Relaxed structures: W3MoSi8

A uniaxial stress strained W3MoSi8 along [100]. Positive strain is tensile. Indices refer to the conventional cell of the ordered crystal (C2/m). On the tetragonal axes of the simpler crystal in which Mo and W aren't told apart, [100] is of the type <301>. The atoms and the rest of the lattice relaxed, so that the only stress is the imposed one.

W3MoSi8 (C2/m), -0.75% uniaxial strain along [100], relaxed in PBEsol (VASP):
{"group": "C2/m", "cell": {"a": 12.293, "b": 3.207, "c": 8.454, "beta": 106.82}, "sites": [["Mo", "2d", 0, 0.5, 0.5], ["Si", "4i", 0.0832, 0, 0.7484], ["Si", "4i", 0.0836, 0.5, 0.2494], ["Si", "4i", 0.1663, 0, 0.501], ["Si", "4i", 0.1664, 0.5, 0.0007], ["W", "2a", 0, 0, 0], ["W", "4i", 0.25, 0.5, 0.75]]}

W3MoSi8 (C2/m), -1.5% uniaxial strain along [100], relaxed in PBEsol (VASP):
{"group": "C2/m", "cell": {"a": 12.2, "b": 3.213, "c": 8.458, "beta": 106.74}, "sites": [["Mo", "2d", 0, 0.5, 0.5], ["Si", "4i", 0.0831, 0, 0.7483], ["Si", "4i", 0.0835, 0.5, 0.2493], ["Si", "4i", 0.1663, 0, 0.501], ["Si", "4i", 0.1665, 0.5, 0.0007], ["W", "2a", 0, 0, 0], ["W", "4i", 0.25, 0.5, 0.75]]}

W3MoSi8 (C2/m), -2.25% uniaxial strain along [100], relaxed in PBEsol (VASP):
{"group": "C2/m", "cell": {"a": 12.107, "b": 3.22, "c": 8.462, "beta": 106.67}, "sites": [["Mo", "2d", 0, 0.5, 0.5], ["Si", "4i", 0.083, 0, 0.7483], ["Si", "4i", 0.0834, 0.5, 0.2493], ["Si", "4i", 0.1664, 0, 0.501], ["Si", "4i", 0.1666, 0.5, 0.0007], ["W", "2a", 0, 0, 0], ["W", "4i", 0.25, 0.5, 0.75]]}

W3MoSi8 (C2/m), -2.25% uniaxial strain along [100], other dimensions held, relaxed in PBEsol (VASP):
{"group": "C2/m", "cell": {"a": 12.107, "b": 3.201, "c": 8.434, "beta": 106.53}, "sites": [["Mo", "2d", 0, 0.5, 0.5], ["Si", "4i", 0.083, 0, 0.7484], ["Si", "4i", 0.0834, 0.5, 0.2494], ["Si", "4i", 0.1664, 0, 0.5009], ["Si", "4i", 0.1666, 0.5, 0.0007], ["W", "2a", 0, 0, 0], ["W", "4i", 0.25, 0, 0.25]]}
